ZrAg5Sn2 (Pmm2)

The starting structure is that of Ag3Sn (Pmmn), with 1/6 of the Ag replaced by Zr in one ordered arrangement.

VASP relaxed the cell in r2SCAN, with PBE PAW potentials (Zr_sv, Ag, Sn_d), a 450 eV cutoff, Gaussian smearing of 0.1 eV. A copy was also relaxed with PBEsol (VASP) and the machine-learned potential PET-OMAD-S.

Computing times, on virtual CPUs of a shared Intel Xeon server
Method | k-points | One run
r2SCAN (VASP) | 7×6×7 | not given
r2SCAN (GPAW) | 7×6×7 | 4 min on 8 CPUs
PBEsol (VASP) | 7×6×7 | not given
LAK (VASP) | 7×6×7 | not given
PET-OMAD-S | n/a | under 1 s on 1 CPU
One run is the wall time to compute the 8-atom cell from scratch, at fixed geometry with those k-points, plus any analysis of its bands, orbitals and charges, which differs between methods.

The density of states is a broadened average over interpolated bands, and can be 20% or more from the value at the Fermi level itself.

The crystal is orthorhombic (Pmm2). Its primitive cell in extended XYZ format, in Å:
8
Lattice="0 0 4.7042 5.9259 0 0 0 5.6383 0" pbc="T T T"
Zr 2.963 3.553 0
Ag 0 2.025 2.352
Ag 1.449 0.866 0
Ag 1.509 4.802 2.352
Ag 4.477 0.866 0
Ag 4.417 4.802 2.352
Sn 0 3.913 0
Sn 2.963 1.728 2.352

Property | r2SCAN | PBEsol | PET-OMAD-S
Formation energy (eV/atom) | −0.024 | −0.088 | −0.099
Volume per atom (Å³) | 19.65 | 18.83 | 18.72
Bulk modulus (GPa) | n/a | n/a | 98
Density of states at E_F (states/eV per atom) | 0.42 | 0.44 | n/a
Highest phonon at Γ (cm⁻¹) | n/a | 191 | 187

It has no band gap in r2SCAN.

At 0 K, PBEsol finds no imaginary vibration at the zone centre.